Crystal record: La3Y3Al2C2 (Fmmm)

La3Y3Al2C2 was derived from Y3AlC (Pm-3m) by replacing 50% of the Y by La in an ordered pattern.

We optimised the atoms and lattice with plane-wave r2SCAN in VASP, keeping the symmetry. We then ran LAK (VASP) on the result. For comparison we relaxed it with PBEsol (Quantum ESPRESSO) and the machine-learned potential PET-OMat-S.

Computing times, on virtual CPUs of a shared Intel Xeon server
Method | k-points | One run
r2SCAN (VASP) | 6×6×6 | not given
PBEsol (Quantum ESPRESSO) | 6×6×6 | 4 min on 8 CPUs
SCAN+rVV10 (VASP) | 6×6×6 | not given
LAK (VASP) | 6×6×6 | not given
PET-OMat-S | n/a | under 1 s on 1 CPU
One run is the wall time to compute the 10-atom cell from scratch, at fixed geometry with those k-points, plus any analysis of its bands, orbitals and charges, which differs between methods.

The formation energy's elemental references include diamond-cubic C. The density of states is a broadened average over interpolated bands, and can be 20% or more from the value at the Fermi level itself.

data_La3Y3Al2C2
_symmetry_space_group_name_H-M 'Fmmm'
_symmetry_Int_Tables_number 69
_cell_length_a 9.852
_cell_length_b 10.156
_cell_length_c 10.372
_cell_angle_alpha 90
_cell_angle_beta 90
_cell_angle_gamma 90
loop_
_atom_site_label
_atom_site_fract_x
_atom_site_fract_y
_atom_site_fract_z
C1 0 0.2576 0
Al1 0.25 0 0.25
La1 0 0.25 0.25
Y1 0.25 0.25 0
La2 0 0 0
Y2 0 0 0.5

Property | r2SCAN | PBEsol | PET-OMat-S | LAK
Formation energy (eV/atom) | −0.415 | −0.276 | −0.309 | n/a
Volume per atom (Å³) | 25.95 | 24.88 | 25.72 | n/a
Bulk modulus (GPa) | n/a | 68 | 62 | n/a
Density of states within 0.4 eV of E_F (states/eV per atom) | 0.53 | 0.66 | n/a | 0.43
Shear modulus (GPa) | n/a | 47 | 46 | n/a
Debye temperature from elasticity (K) | n/a | 342 | 340 | n/a

It has no band gap in r2SCAN. r2SCAN in the program GPAW has no result, as it didn't converge within the allowed steps.

At 0 K, PET-OMat-S finds it unstable, with imaginary vibration at the zone centre (down to 37i cm⁻¹).